Crystal record: KAgGa2S4 (I-42m)

This crystal was built from LiAgGa2S4 (I-42m) by replacing Li by K.

Method
Our DFT code relaxed the cell in r2SCAN, with our DFT code's soft PAW datasets, plane waves to 500 eV, Gaussian smearing of 0.02 eV. That geometry also served for the hybrid HSE06 (VASP). A copy was also relaxed with PBEsol (our DFT code) and the machine-learned potential PET-MAD-S 1.6.

Computing times, on virtual CPUs of a shared Intel Xeon server
Method | k-points | One run
r2SCAN (our DFT code) | 5×5×5 | 1.9 min on 1 CPU
PBEsol (our DFT code) | 5×5×5 | 78 s on 1 CPU
mBEEF (VASP) | 5×5×5 | not given
r2SCAN+D3(BJ) (our DFT code) | 5×5×5 | 97 s on 1 CPU
PBE0 (VASP) | 3×3×3 | not given
HSE06 (VASP) | 3×3×3 | not given
PET-MAD-S 1.6 | n/a | under 1 s on 1 CPU
One run is the wall time to compute the 8-atom cell from scratch, at fixed geometry with those k-points, plus any analysis of its bands, orbitals and charges, which differs between methods.

The formation energy's elemental references include the S8 molecule.

Structure
Tetragonal, I-42m (No. 121), with a = 5.310 Å, c = 13.508 Å
K 2a (0, 0, 0)
S 8i (0.228, 0.228, 0.3483)
Ga 4d (0, 1/2, 1/4)
Ag 2b (0, 0, 1/2)

K has 4 S at 2.89 Å; Ga has 4 S at 2.31 Å; Ag has 4 S at 2.67 Å.

Properties
Property | Method and value
Band gap (eV) | r2SCAN gives 1.42, HSE06 gives 2.14, PBEsol gives 0.95
Formation energy (eV/atom) | r2SCAN gives −0.807, PBEsol gives −0.664, PET-MAD-S 1.6 gives −0.818
Volume per atom (Å³) | r2SCAN gives 23.81, PBEsol gives 23.26, PET-MAD-S 1.6 gives 23.91
Mean static permittivity | r2SCAN gives 8.6
Harmonic-mean electron mass (m_e) | r2SCAN gives 0.223, PBEsol gives 0.192
Long-wavelength refractive index | r2SCAN gives 2.26
Highest TO phonon at Γ (cm⁻¹) | r2SCAN gives 350, PBEsol gives 346, PET-MAD-S 1.6 gives 343

In r2SCAN the gap is nearly direct; the valence edge is mainly S p. PBE0 typically makes a semiconductor's gap 0.5 eV too wide. The hybrid PBE0 in the program VASP disagrees on the band gap, giving 2.80 eV.

Stability
At 0 K, r2SCAN finds no imaginary vibration at the zone centre, though PBEsol finds almost no stiffness against one strain.